Relaxed structures: TiN

In TiN, a fraction x of the Ti atoms was replaced by In. Every composition used one cell of 8 atoms with 4 of these sites, and the atoms and the lattice relaxed.

Ti3InN4 (Pm-3m), relaxed in PBEsol (VASP):
{"group": "Pm-3m", "cell": {"a": 4.338}, "sites": [["In", "1a", 0, 0, 0], ["N", "1b", 0.5, 0.5, 0.5], ["N", "3d", 0, 0, 0.5], ["Ti", "3c", 0, 0.5, 0.5]]}

Ti3InN4 (Pm-3m), relaxed in r2SCAN (VASP):
{"group": "Pm-3m", "cell": {"a": 4.367}, "sites": [["In", "1a", 0, 0, 0], ["N", "1b", 0.5, 0.5, 0.5], ["N", "3d", 0, 0, 0.5], ["Ti", "3c", 0, 0.5, 0.5]]}

TiInN2 (P4/mmm), relaxed in PBEsol (VASP):
{"group": "P4/mmm", "cell": {"a": 3.116, "c": 4.577}, "sites": [["In", "1d", 0.5, 0.5, 0.5], ["N", "1b", 0, 0, 0.5], ["N", "1c", 0.5, 0.5, 0], ["Ti", "1a", 0, 0, 0]]}

TiIn3N4 (Pm-3m), spin-polarized, unstable to distortion according to a learned potential, relaxed in PBEsol (VASP):
{"group": "Pm-3m", "cell": {"a": 4.575}, "sites": [["In", "3c", 0, 0.5, 0.5], ["N", "1b", 0.5, 0.5, 0.5], ["N", "3d", 0, 0, 0.5], ["Ti", "1a", 0, 0, 0]]}

TiIn3N4 (Pm-3m), spin-polarized, unstable to distortion according to a learned potential, relaxed in LDA (GPAW):
{"group": "Pm-3m", "cell": {"a": 4.525}, "sites": [["In", "3c", 0, 0.5, 0.5], ["N", "1b", 0.5, 0.5, 0.5], ["N", "3d", 0, 0, 0.5], ["Ti", "1a", 0, 0, 0]]}
